ZrNb2TaN4 (Cm)

This crystal was modelled from ZrNb2MoN4 (Cm; itself made from MoN by substitution) by replacing Mo by Ta.

Method
PBE: plane-wave DFT (VASP), gave the structure
MACE-MPA-0: machine-learned potential, relaxed for itself

Computing times, on virtual CPUs of a shared server
Method | k-points | One run
PBE (VASP) | 13×8×13 | 2.6 min on 6 CPUs
MACE-MPA-0 | n/a | under 1 s on 1 CPU
One run is the wall time to compute the 8-atom cell from scratch, at fixed geometry with those k-points, plus any analysis of its bands, orbitals and charges, which differs between methods.

The density of states is a broadened average over interpolated bands, and can be 20% or more from the value at the Fermi level itself.

Structure
The crystal is monoclinic (Cm). Its primitive cell in JSON:
{"lattice_angstrom": [[0.0, -2.9825, 0.0], [-5.1689, 0.0, 0.0067], [2.5741, 1.4913, -5.8729]], "species": ["N", "N", "N", "N", "Zr", "Nb", "Nb", "Ta"], "fractional": [[0.8809, 0.5487, 0.7618], [0.1214, 0.4621, 0.2429], [0.3775, 0.042, 0.7549], [0.6204, 0.9462, 0.2407], [0.2495, 0.2494, 0.4989], [0.9991, 0.0016, 0.9981], [0.7504, 0.7521, 0.5008], [0.5009, 0.4978, 0.0018]]}

Properties
Property | PBE | MACE-MPA-0
Formation energy (eV/atom) | −1.069 | −1.094
Volume per atom (Å³) | 11.31 | 11.31
Bulk modulus (GPa) | n/a | 336
Density of states at E_F (states/eV per atom) | 0.37 | n/a

It has no band gap in PBE, and the states at the Fermi level are mainly Nb d and Ta d.

Stability
At 0 K, MACE-MPA-0 finds no imaginary vibration in a supercell of 32 atoms.